Computed properties of SbI3Cl5F3 (P1)

This crystal was built from SbI3Cl8 (P-1) by replacing 37.5% of the Cl by F in an ordered pattern.

VASP relaxed the cell in PBE+D3(BJ), with PBE PAW potentials (F, Cl, Sb, I), a 520 eV cutoff, Gaussian smearing of 0.02 eV. That geometry also served for the hybrid PBE0 (VASP).

Computing times, on virtual CPUs of a shared Intel Xeon (Granite Rapids) server
Method | k-points | One run
PBE+D3(BJ) (VASP) | 4×4×3 | not given
r2SCAN+D3(BJ)-ATM (our DFT code) | 4×4×3 | 3.2 min on 1 CPU
PBE0 (VASP) | 2×2×2 | not given
One run is the wall time to compute the 12-atom cell from scratch, at fixed geometry with those k-points, plus any analysis of its bands, orbitals and charges, which differs between methods.

The PBE0 k-mesh misses a band edge, which was reached by a step of 0.09 eV along the PBE+D3(BJ) bands. Spin-orbit coupling is left out of the properties listed below, though the crystal holds I. The formation energy's elemental references include the I2 molecule. In PBE+D3(BJ), the conduction edge lies off the points of symmetry and was only roughly located, which at times puts the electron mass 10% or more off.

Property | Method and value
Band gap (eV) | PBE+D3(BJ) gives 1.29, PBE0 gives 3.23
Formation energy (eV/atom) | PBE+D3(BJ) gives −1.006
Volume per atom (Å³) | PBE+D3(BJ) gives 29.95
Harmonic-mean electron mass (m_e) | PBE+D3(BJ) gives 1.713

In PBE+D3(BJ) the gap is nearly direct; the valence edge is mainly I p; the conduction edge is mainly Cl p and Sb s.

The crystal is triclinic (P1). Its primitive cell in POSCAR format:
SbI3Cl5F3
1.0
6.9281 -0.3068 -0.0139
1.0436 -0.1391 -6.8459
-0.2769 7.5823 -0.6932
Cl F Sb I
5 3 1 3
Direct
0.2477 0.2559 0.5555
0.7542 0.7442 0.4526
0.2195 0.4907 0.9074
0.4982 0.1342 0.2139
0.5115 0.8711 0.8024
0.7699 0.4952 0.0408
0.706 0.1665 0.5829
0.2984 0.8356 0.4351
0.5018 0.9982 0.5065
0.996 0.0082 0.0032
0.7402 0.3441 0.8354
0.2566 0.656 0.1645